Crystal record: Ru4Fe2NiAl7 (C2/m)

Ru4Fe2NiAl7 was built from Ru4Co2NiAl7 (C2/m; itself made from RuAl by substitution) by replacing Co by Fe.

Our DFT code relaxed the cell in PBEsol, with our DFT code's soft PAW datasets, plane waves to 420 eV, Gaussian smearing of 0.1 eV. That geometry also served for the hybrid HSE06 (our DFT code). A copy was also relaxed with the machine-learned potential PET-OMat-S.

Computing times, on virtual CPUs of a shared AMD EPYC server
Method | k-points | One run
PBEsol (our DFT code) | 7×7×7 | 85 s on 2 CPUs
MS-B86bl (VASP) | 7×7×7 | not given
r2SCAN (VASP) | 7×7×7 | not given
HSE06 (our DFT code) | 7×7×7 | 1.7 min on 16 CPUs
HISS (our DFT code) | 7×7×7 | 2.1 min on 16 CPUs
PET-OMat-S | n/a | 1.4 s on 1 CPU
One run is the wall time to compute the 14-atom cell from scratch, at fixed geometry with those k-points, plus any analysis of its bands, orbitals and charges, which differs between methods.

HSE06 tends to make a metal's bands too wide and its moments too large, so a GGA is often nearer to measurement. The density of states is a broadened average over interpolated bands, and can be 20% or more from the value at the Fermi level itself. The spins were started parallel, and another order may lie lower.

{"space_group": "C2/m (No. 12)", "abc_angstrom": [12.344, 4.163, 8.81], "angles": [90, 128.82, 90], "sites": [["Al", "4i", 0.4278, 0, 0.2117], ["Al", "4i", 0.145, 0, 0.0733], ["Al", "4i", 0.2839, 0, 0.6399], ["Al", "2c", 0, 0, 0.5], ["Fe", "4i", 0.3662, 0, 0.4347], ["Ni", "2b", 0, 0.5, 0], ["Ru", "4i", 0.074, 0, 0.2851], ["Ru", "4i", 0.7861, 0, 0.1474]]}

Property | PBEsol | HSE06 | PET-OMat-S
Formation energy (eV/atom) | −0.580 | n/a | −0.578
Spin moment per atom (μB) | 0.19 | 0.26 | n/a
Volume per atom (Å³) | 12.60 | n/a | 12.97
Bulk modulus (GPa) | 193 | n/a | 179
Density of states within 0.4 eV of E_F (states/eV per atom) | 0.58 | 0.22 | n/a
Shear modulus (GPa) | 104 | n/a | 95

It has no band gap in PBEsol, and the states at the Fermi level are mainly Fe d and Ru d. It has none in HSE06 or HISS either.

At 0 K, PBEsol finds no imaginary vibration at the zone centre.